Tetragonal RbPbTe2 from first principles

This crystal was modelled from KSnTe2 (I4/mcm) by replacing K by Rb, then replacing Sn by Pb.

How was it computed?
The geometry is from r2SCAN (VASP, 500 eV cutoff) under symmetry constraints. Single-point runs followed with the hybrid HSE06 (VASP). Values from PBEsol (GPAW) follow a separate relaxation.

Computing times, on virtual CPUs of a shared AMD EPYC server
Method | k-points | One run
r2SCAN (VASP) | 6×6×6 | not given
r2SCAN (GPAW) | 6×6×6 | 2.9 min on 8 CPUs
PBEsol (GPAW) | 6×6×6 | 2.7 min on 2 CPUs
MS1 (VASP) | 6×6×6 | not given
LAK (VASP) | 6×6×6 | not given
HSE06 (VASP) | 6×6×6 | not given
One run is the wall time to compute the 8-atom cell from scratch, at fixed geometry with those k-points, plus any analysis of its bands, orbitals and charges, which differs between methods. HSE06 (VASP) takes its exact exchange from every second k-point along each axis.

A machine-learned potential finds that this structure, once disturbed, distorts and gains at least 32 meV per atom. HSE06 tends to make a metal's bands too wide and its moments too large, so a GGA is often nearer to measurement. The density of states is a broadened average over interpolated bands, and can be 20% or more from the value at the Fermi level itself.

What does the calculation predict?
Property | Method and value
Formation energy (eV/atom) | r2SCAN gives −0.700, PBEsol gives −0.518
Volume per atom (Å³) | r2SCAN gives 38.51, PBEsol gives 35.90
Density of states at E_F (states/eV per atom) | r2SCAN gives 0.38, HSE06 gives 0.30, PBEsol gives 0.36

It has no band gap in r2SCAN, and the states at the Fermi level are mainly Te p. It has none in HSE06 either.

What is known of its stability?
At 0 K, the machine-learned potential PET-OMat-S finds a vibration that is very soft or unstable.

Where are the atoms?
The crystal is tetragonal (I4/mcm). Its primitive cell in JSON:
{"lattice_angstrom": [[-4.4805, 4.4805, 3.837], [4.4805, -4.4805, 3.837], [4.4805, 4.4805, -3.837]], "species": ["Rb", "Rb", "Pb", "Pb", "Te", "Te", "Te", "Te"], "fractional": [[0.25, 0.25, 0.0], [0.75, 0.75, 0.0], [0.75, 0.25, 0.5], [0.25, 0.75, 0.5], [0.6858, 0.1858, 0.8716], [0.3142, 0.8142, 0.1284], [0.1858, 0.3142, 0.5], [0.8142, 0.6858, 0.5]]}